Computed properties of Sn4S3Se3Te2 (P3m1)

Sn4S3Se3Te2 was modelled from Mo4S3Se3Te2 (P3m1; itself made from MoSe2 by substitution) by replacing Mo by Sn.

We optimised the atoms and lattice with plane-wave PBE+D3(BJ) in GPAW, keeping the symmetry.

Computing times, on virtual CPUs of a shared server
Method | k-points | One run
PBE+D3(BJ) (GPAW) | 12×12×2 | 4 min on 8 CPUs
One run is the wall time to compute the 12-atom cell from scratch, at fixed geometry with those k-points, plus any analysis of its bands, orbitals and charges, which differs between methods.

A machine-learned potential finds that this structure, once disturbed, distorts and gains at least 179 meV per atom. The density of states is a broadened average over interpolated bands, and can be 20% or more from the value at the Fermi level itself. The formation energy's elemental references include the S8 molecule.

Trigonal, P3m1 (No. 156), with a = 3.724 Å, c = 24.575 Å
S 1b (1/3, 2/3, 0.3057), 1c (2/3, 1/3, 0.1994), 1b (1/3, 2/3, 0.4365)
Se 1c (2/3, 1/3, 0.5403), 1b (1/3, 2/3, 0.8041), 1c (2/3, 1/3, 0.0522)
Sn 1b (1/3, 2/3, 0.6080), 1c (2/3, 1/3, 0.8737), 1b (1/3, 2/3, 0.1389), 1c (2/3, 1/3, 0.3706)
Te 1c (2/3, 1/3, 0.7007), 1b (1/3, 2/3, 0.9699)

Property | PBE+D3(BJ)
Formation energy (eV/atom) | −0.162
Volume per atom (Å³) | 24.59
Density of states within 0.4 eV of E_F (states/eV per atom) | 0.46

It has no band gap in PBE+D3(BJ), and the states at the Fermi level are mainly Te p and Se p.